Relaxed structures: V2O5

The amount of N in V2O5 was varied, by putting it in place of one O atom (site 3 of 3) in cells of 28 and 14 atoms. In each cell the atoms and the lattice relaxed.

V2O5 (P21/c), relaxed in rVV10:
{"group": "P2_1/c", "cell": {"a": 5.127, "b": 5.472, "c": 8.022, "beta": 114.6}, "sites": [["O", "2a", 0, 0, 0], ["O", "4e", 0.1821, 0.0585, 0.3707], ["O", "4e", 0.434, 0.6656, 0.2791], ["V", "4e", 0.2899, 0.5305, 0.7193]]}

V2O5 (P21/c), relaxed in HSE06+D3(BJ):
{"group": "P2_1/c", "cell": {"a": 5.116, "b": 5.463, "c": 8.087, "beta": 115.6}, "sites": [["O", "2a", 0, 0, 0], ["O", "4e", 0.1789, 0.0511, 0.3629], ["O", "4e", 0.4441, 0.6818, 0.2737], ["V", "4e", 0.2895, 0.5229, 0.7176]]}

N substituting for O (site 3 of 3) in V2O5 (P21/c), 5% N, spin-polarized, relaxed in rVV10:
28
Lattice="-5.0785 5.5159 -0.3101 -5.1408 -5.5759 -0.3271 1.3426 0.019 7.4347" pbc="T T T"
O -5.106 5.473 -0.26
O -6.414 2.904 0.507
O -6.587 -2.391 0.553
V -9.606 -0.214 1.068
O -8.206 0.857 1.176
V -4.434 -0.093 1.263
O -3.073 1.036 1.425
N -3.756 -1.771 1.51
V -2.493 -3.016 1.873
V -2.528 2.664 1.946
O -3.958 3.713 1.915
O -5.527 0.116 2.437
O -0.529 0.342 2.719
O -6.95 -2.783 3.244
O -1.936 -2.768 3.539
O -8.422 -0.355 4.154
O -3.237 -0.373 4.484
V -6.37 -2.626 4.915
O -4.911 1.799 4.864
V -6.313 2.879 4.863
O -5.036 -3.785 5.092
O -5.8 -0.97 5.337
V -4.428 0.148 5.424
O -0.706 -0.998 5.72
V 0.658 0.131 5.838
O -2.325 -3.185 6.213
O -2.418 2.559 6.244
O -3.865 0.132 7.103

N substituting for O (site 3 of 3) in V2O5 (P21/c), 5% N, spin-polarized, relaxed in r2SCAN+D3(BJ):
28
Lattice="-5.0684 5.4434 -0.2836 -5.1357 -5.507 -0.2932 1.3006 0.0147 7.3714" pbc="T T T"
O -0.033 -0.036 0.049
O -6.44 2.849 0.53
O -6.621 -2.357 0.632
V -9.591 -0.211 1.104
O -8.186 0.821 1.202
V -4.43 -0.099 1.273
O -3.085 1.018 1.443
N -3.759 -1.769 1.524
V -2.489 -2.999 1.87
O -3.976 3.663 1.916
V -2.559 2.629 1.963
O -5.514 0.113 2.417
O -0.497 0.368 2.683
O -6.982 2.705 3.224
O -7.006 -2.758 3.286
O -8.461 -0.334 4.182
O -3.292 -0.391 4.47
V -6.309 2.833 4.845
V -6.401 -2.59 4.927
O -4.919 1.767 4.862
O -5.081 -3.734 5.099
O -5.824 -0.955 5.323
V -4.454 0.133 5.408
O -0.725 -0.988 5.666
V 0.616 0.135 5.794
O -2.325 -3.151 6.144
O -2.425 2.544 6.228
O -3.878 0.11 7.061

N substituting for O (site 3 of 3) in V2O5 (P21/c), 5% N, spin-polarized, relaxed in HSE06+D3(BJ):
28
Lattice="-5.0789 5.5186 -0.2629 -5.1196 -5.5577 -0.2586 1.2573 0.0026 7.4117" pbc="T T T"
O -0.025 -0.032 0.041
O -6.449 2.891 0.641
O -6.578 -2.435 0.699
V -9.595 -0.155 1.15
V -4.442 -0.056 1.3
O -8.271 0.96 1.289
O -3.162 1.113 1.496
N -3.714 -1.694 1.558
V -2.509 -2.971 1.929
O -3.904 3.803 1.897
V -2.561 2.695 1.979
O -5.531 0.088 2.421
O -0.534 0.302 2.658
O -7 -2.788 3.334
O -1.949 -2.761 3.569
O -8.472 -0.287 4.293
O -3.301 -0.321 4.552
V -6.356 2.84 4.921
V -6.41 -2.667 4.974
O -5.038 1.706 4.967
O -5.158 -3.863 5.178
O -5.774 -1.064 5.356
V -4.485 0.102 5.48
O -0.691 -1.083 5.681
V 0.589 0.091 5.83
O -2.385 -3.128 6.188
O -2.466 2.587 6.215
O -3.925 0.098 7.129

N substituting for O (site 3 of 3) in V2O5 (P21/c), 10% N, spin-polarized, relaxed in rVV10 (doubtful):
14
Lattice="5.0884 0.0596 0.3202 0.0605 5.6816 0.0115 1.3341 0.0304 7.5168" pbc="T T T"
O 4.906 0.171 0.347
O 3.89 3.033 1.222
V 0.649 5.687 1.647
O 1.829 1.245 1.877
N 1.517 4.111 1.884
V 2.673 2.772 2.259
O 4.554 0.102 3.123
O 3.218 2.912 3.943
O 1.934 5.344 4.944
O 5.201 1.815 5.629
V 3.888 3.007 5.592
O 4.496 4.636 6.072
V 5.725 0.172 6.167
O 2.747 2.567 6.627
